Computed properties of Hf2VWNi2Si6 (Cm)

This crystal was built from HfTiNiSi3 (Amm2; itself made from TiSi2 by substitution) by replacing 50% of the Ti by W in an ordered pattern, then replacing Ti by V.

VASP relaxed the cell in r2SCAN, with PBE PAW potentials (Si, V_sv, Ni, Hf_pv, W_sv), a 500 eV cutoff, Gaussian smearing of 0.1 eV. A copy was also relaxed with PBEsol (VASP) and the machine-learned potential SevenNet-0.

Computing times, on virtual CPUs of a shared Intel Xeon server
Method | k-points | One run
r2SCAN (VASP) | 6×6×5 | not given
r2SCAN (GPAW) | 6×6×5 | 7.9 min on 8 CPUs
PBEsol (VASP) | 6×6×5 | not given
MS0 (VASP) | 6×6×5 | not given
SevenNet-0 | n/a | under 1 s on 1 CPU
One run is the wall time to compute the 12-atom cell from scratch, at fixed geometry with those k-points, plus any analysis of its bands, orbitals and charges, which differs between methods.

The properties listed below are for a state with no moment on Ni. The density of states is a broadened average over interpolated bands, and can be 20% or more from the value at the Fermi level itself. A review of the runs doubts the density of states, as the average over energy may be far from the value at the Fermi level itself, and can even change the other way.

The crystal is monoclinic (Cm). Its primitive cell in fractional coordinates:
a, b, c = 5.158, 5.158, 6.787 Å; α, β, γ = 100.97°, 100.97°, 89.93°
Si 0.485 0.985 0.9273
Si 0.9788 0.4788 0.9284
Si 0.115 0.615 0.4728
Si 0.6216 0.1216 0.4732
Si 0.1121 0.1195 0.4634
Si 0.6195 0.6121 0.4634
W 0.2996 0.7996 0.1973
V 0.7983 0.2983 0.1949
Ni 0.7846 0.7846 0.1381
Ni 0.2846 0.2846 0.1381
Hf 0.952 0.9488 0.8015
Hf 0.4488 0.452 0.8015

Method | Formation energy (eV/atom) | Volume per atom (Å³) | Density of states within 0.4 eV of E_F (states/eV per atom)
r2SCAN | −0.399 | 14.49 | 0.47
PBEsol | −0.488 | 14.28 | 0.51
SevenNet-0 | −0.476 | 14.78 | n/a

It has no band gap in r2SCAN.

At 0 K, SevenNet-0 finds it unstable, with imaginary vibration at the zone centre (down to 62i cm⁻¹).